Relaxed structures: Au2In3Sn

The In and Sn atoms of Au2In3Sn were arranged in different patterns on the sites that they share. All patterns used one cell of 12 atoms with 8 of these sites, and the atoms and the lattice relaxed.

Au2In3Sn (R-3m), R-3m order with 50% unlike pairs, relaxed in PBEsol:
{"group": "R-3m", "cell": {"a": 4.643, "c": 45.58}, "sites": [["Au", "6c", 0, 0, 0.1243], ["Au", "6c", 0, 0, 0.3747], ["In", "6c", 0, 0, 0.0612], ["In", "6c", 0, 0, 0.1866], ["In", "6c", 0, 0, 0.3128], ["Sn", "6c", 0, 0, 0.4372]]}

Au2In3Sn (R-3m), R-3m order with 25% unlike pairs, relaxed in r2SCAN:
{"group": "R-3m", "cell": {"a": 4.659, "c": 46.033}, "sites": [["Au", "6c", 0, 0, 0.1255], ["Au", "6c", 0, 0, 0.3758], ["In", "6c", 0, 0, 0.0641], ["In", "6c", 0, 0, 0.1873], ["In", "6c", 0, 0, 0.438], ["Sn", "6c", 0, 0, 0.3119]]}

Au2In3Sn (R-3m), R-3m order with 25% unlike pairs, relaxed in PBEsol:
{"group": "R-3m", "cell": {"a": 4.632, "c": 45.8}, "sites": [["Au", "6c", 0, 0, 0.1243], ["Au", "6c", 0, 0, 0.3744], ["In", "6c", 0, 0, 0.0621], ["In", "6c", 0, 0, 0.3127], ["In", "6c", 0, 0, 0.4359], ["Sn", "6c", 0, 0, 0.1881]]}
